Relaxed structures: TiAl

In TiAl, every Al atom was replaced by Si, In or Ir. Each began in the structure of TiAl, and the atoms and the lattice relaxed within its symmetry.

TiAl (P4/mmm), relaxed in GAM (VASP):
{"group": "P4/mmm", "cell": {"a": 2.809, "c": 4.005}, "sites": [["Al", "1d", 0.5, 0.5, 0.5], ["Ti", "1a", 0, 0, 0]]}

TiAl (P4/mmm), relaxed in MS2 (GPAW):
{"group": "P4/mmm", "cell": {"a": 2.814, "c": 4.054}, "sites": [["Al", "1d", 0.5, 0.5, 0.5], ["Ti", "1a", 0, 0, 0]]}

TiSi (P4/mmm), unstable to distortion according to a learned potential, relaxed in GAM (VASP):
{"group": "P4/mmm", "cell": {"a": 2.659, "c": 3.731}, "sites": [["Si", "1d", 0.5, 0.5, 0.5], ["Ti", "1a", 0, 0, 0]]}

TiSi (P4/mmm), unstable to distortion according to a learned potential, relaxed in LDA (GPAW):
{"group": "P4/mmm", "cell": {"a": 2.697, "c": 3.774}, "sites": [["Si", "1d", 0.5, 0.5, 0.5], ["Ti", "1a", 0, 0, 0]]}

TiSi (P4/mmm), unstable to distortion according to a learned potential, relaxed in MS2 (GPAW):
{"group": "P4/mmm", "cell": {"a": 2.751, "c": 3.81}, "sites": [["Si", "1d", 0.5, 0.5, 0.5], ["Ti", "1a", 0, 0, 0]]}

TiSi (P4/mmm), unstable to distortion according to a learned potential, relaxed in HSE06 (VASP):
{"group": "P4/mmm", "cell": {"a": 2.725, "c": 3.812}, "sites": [["Si", "1d", 0.5, 0.5, 0.5], ["Ti", "1a", 0, 0, 0]]}

TiIn (P4/mmm), relaxed in r2SCAN (VASP):
{"group": "P4/mmm", "cell": {"a": 2.989, "c": 4.247}, "sites": [["In", "1d", 0.5, 0.5, 0.5], ["Ti", "1a", 0, 0, 0]]}

TiIn (P4/mmm), relaxed in GAM (VASP):
{"group": "P4/mmm", "cell": {"a": 3.024, "c": 4.267}, "sites": [["In", "1d", 0.5, 0.5, 0.5], ["Ti", "1a", 0, 0, 0]]}

TiIn (P4/mmm), relaxed in LDA (GPAW):
{"group": "P4/mmm", "cell": {"a": 2.924, "c": 4.138}, "sites": [["In", "1d", 0.5, 0.5, 0.5], ["Ti", "1a", 0, 0, 0]]}

TiIn (P4/mmm), relaxed in MS2 (GPAW):
{"group": "P4/mmm", "cell": {"a": 2.967, "c": 4.225}, "sites": [["In", "1d", 0.5, 0.5, 0.5], ["Ti", "1a", 0, 0, 0]]}

TiIn (P4/mmm), relaxed in HSE06 (VASP):
{"group": "P4/mmm", "cell": {"a": 2.963, "c": 4.293}, "sites": [["In", "1d", 0.5, 0.5, 0.5], ["Ti", "1a", 0, 0, 0]]}

TiIr (P4/mmm), unstable to distortion according to a learned potential, relaxed in GAM (VASP):
{"group": "P4/mmm", "cell": {"a": 2.95, "c": 3.435}, "sites": [["Ir", "1d", 0.5, 0.5, 0.5], ["Ti", "1a", 0, 0, 0]]}

TiIr (P4/mmm), unstable to distortion according to a learned potential, relaxed in MS2 (GPAW):
{"group": "P4/mmm", "cell": {"a": 2.912, "c": 3.47}, "sites": [["Ir", "1d", 0.5, 0.5, 0.5], ["Ti", "1a", 0, 0, 0]]}

TiSi (P4/mmm), held on the lattice of TiAl, relaxed in GAM (VASP):
{"group": "P4/mmm", "cell": {"a": 2.809, "c": 4.005}, "sites": [["Si", "1d", 0.5, 0.5, 0.5], ["Ti", "1a", 0, 0, 0]]}

TiSi (P4/mmm), held on the lattice of TiAl, relaxed in LDA (GPAW):
{"group": "P4/mmm", "cell": {"a": 2.769, "c": 3.995}, "sites": [["Si", "1d", 0.5, 0.5, 0.5], ["Ti", "1a", 0, 0, 0]]}

TiSi (P4/mmm), held on the lattice of TiAl, relaxed in MS2 (GPAW):
{"group": "P4/mmm", "cell": {"a": 2.814, "c": 4.054}, "sites": [["Si", "1d", 0.5, 0.5, 0.5], ["Ti", "1a", 0, 0, 0]]}
